Crystal record: Al5As3Sb2 (Imm2)

This crystal was built from Ga5As3Sb2 (Imm2; itself made from GaAs by substitution) by replacing Ga by Al.

Structure relaxed by PBE in the program VASP. Also run on that structure: PBEsol (GPAW). Relaxed separately: the machine-learned potential SevenNet-0.

Computing times, on virtual CPUs of a shared server
Method | k-points | One run
PBE (VASP) | 6×6×6 | not given
PBEsol (GPAW) | 6×6×6 | 17 min on 2 CPUs
SevenNet-0 | n/a | under 1 s on 1 CPU
One run is the wall time to compute the 10-atom cell from scratch, at fixed geometry with those k-points, plus any analysis of its bands, orbitals and charges, which differs between methods.

data_Al5As3Sb2
_symmetry_space_group_name_H-M 'Imm2'
_symmetry_Int_Tables_number 44
_cell_length_a 4.197
_cell_length_b 21.022
_cell_length_c 5.908
_cell_angle_alpha 90
_cell_angle_beta 90
_cell_angle_gamma 90
loop_
_atom_site_label
_atom_site_fract_x
_atom_site_fract_y
_atom_site_fract_z
Al1 0 0.4069 0.9866
Al2 0 0 0.9874
Al3 0 0.1924 0.0212
As1 0 0.0932 0.2503
As2 0 0.5 0.2486
Sb1 0 0.3028 0.2488

Property | Method and value
Band gap (eV) | PBE gives 0.84, PBEsol gives 0.75
Formation energy (eV/atom) | PBE gives −0.336, SevenNet-0 gives −0.361
Volume per atom (Å³) | PBE gives 26.06, SevenNet-0 gives 25.87
Bulk modulus (GPa) | SevenNet-0 gives 59
Harmonic-mean electron mass (m_e) | PBE gives 0.350
Harmonic-mean hole mass (m_e) | PBE gives 0.31

In PBE the gap is direct; the valence edge is mainly Sb p; the conduction edge is mainly Al p and As s.

At 0 K, SevenNet-0 finds no imaginary vibration in a supercell of 80 atoms.